Computed properties of Ta2PtAl5 (P4/mmm)

Ta2PtAl5 was built from Ta2CuAl5 (P4/mmm; itself made from Mo2CuAl5 by substitution) by replacing Cu by Pt.

Method
Structure relaxed by r2SCAN in our DFT code. Relaxed separately: PBEsol (our DFT code) and the machine-learned potential PET-OMAD-S.

Computing times, on virtual CPUs of a shared Intel Xeon (Granite Rapids) server
Method | k-points | One run
r2SCAN (our DFT code) | 10×10×4 | 86 s on 1 CPU
r2SCAN (VASP) | 10×10×4 | not given
PBEsol (our DFT code) | 10×10×4 | 32 s on 1 CPU
r2SCAN+D3(BJ) (our DFT code) | 10×10×4 | 33 s on 1 CPU
PET-OMAD-S | n/a | under 1 s on 1 CPU
One run is the wall time to compute the 8-atom cell from scratch, at fixed geometry with those k-points, plus any analysis of its bands, orbitals and charges, which differs between methods.

A machine-learned potential finds that this structure, once disturbed, distorts and gains at least 13 meV per atom. The density of states is a broadened average over interpolated bands, and can be 20% or more from the value at the Fermi level itself.

Structure
Tetragonal, P4/mmm (No. 123), with a = 3.861 Å, c = 8.493 Å
Al 4i (0, 1/2, 0.252), 1c (1/2, 1/2, 0)
Pt 1b (0, 0, 1/2)
Ta 1a (0, 0, 0), 1d (1/2, 1/2, 1/2)

Properties
Property | r2SCAN | PBEsol | PET-OMAD-S
Formation energy (eV/atom) | −0.321 | −0.284 | −0.312
Volume per atom (Å³) | 15.83 | 15.73 | 15.76
Bulk modulus (GPa) | n/a | 152 | 145
Density of states at E_F (states/eV per atom) | 0.76 | 0.80 | n/a
Shear modulus (GPa) | n/a | 63 | 71
Debye temperature from elasticity (K) | n/a | 349 | 369
Highest phonon at Γ (cm⁻¹) | n/a | 335 | 336

It has no band gap in r2SCAN.

Stability
At 0 K, PBEsol finds no imaginary vibration at the zone centre, though PET-OMAD-S finds it unstable, with imaginary vibration in a supercell of 32 atoms (down to 27i cm⁻¹).